Computed properties of Er2AsO2 (I4/mmm)

Er2AsO2 was derived from Y2BiO2 (I4/mmm) by replacing Bi by As, then replacing Y by Sc, then replacing Sc by Er.

How was it computed?
We optimised the atoms and lattice with plane-wave PBEsol in our DFT code, keeping the symmetry. We then ran the hybrid HSE06 (our DFT code) on the result. For comparison we relaxed it with the machine-learned potential SevenNet-l3i5.

Computing times, on virtual CPUs of a shared AMD EPYC server
Method | k-points | One run
PBEsol (our DFT code) | 11×11×11 | 1.8 min on 2 CPUs
mBEEF (VASP) | 11×11×11 | not given
r2SCAN (VASP) | 11×11×11 | not given
HSE06 (our DFT code) | 9×9×9 | 2.6 min on 16 CPUs
SevenNet-l3i5 | n/a | under 1 s on 1 CPU
One run is the wall time to compute the 5-atom cell from scratch, at fixed geometry with those k-points, plus any analysis of its bands, orbitals and charges, which differs between methods.

PBEsol: Without U the 4f levels lie too near the Fermi level. HSE06: An open 4f shell can settle in one of several states, which need not be the lowest. HSE06 tends to make a metal's bands too wide and its moments too large, so a GGA is often nearer to measurement. The spins were started parallel, and another order may lie lower.

Where are the atoms?
The crystal is tetragonal (I4/mmm). Its primitive cell in JSON:
{"lattice_angstrom": [[0.0, 3.6885, 0.0], [3.6885, 0.0, 0.0], [1.8442, 1.8442, -6.3268]], "species": ["O", "O", "Er", "Er", "As"], "fractional": [[0.75, 0.25, 0.5], [0.25, 0.75, 0.5], [0.3417, 0.3417, 0.3165], [0.6583, 0.6583, 0.6835], [0.0, 0.0, 0.0]]}

What does the calculation predict?
Property | PBEsol | HSE06 | SevenNet-l3i5
Formation energy (eV/atom) | −2.525 | n/a | −2.744
Spin moment per atom (μB) | 1.18 | 1.19 | n/a
Volume per atom (Å³) | 17.21 | n/a | 17.75
Bulk modulus (GPa) | n/a | n/a | 74

It has no band gap in PBEsol, and the states at the Fermi level are mainly Er f. It has none in HSE06 either.

What is known of its stability?
At 0 K, SevenNet-l3i5 finds it unstable, with imaginary vibration in a supercell of 40 atoms (down to 30i cm⁻¹).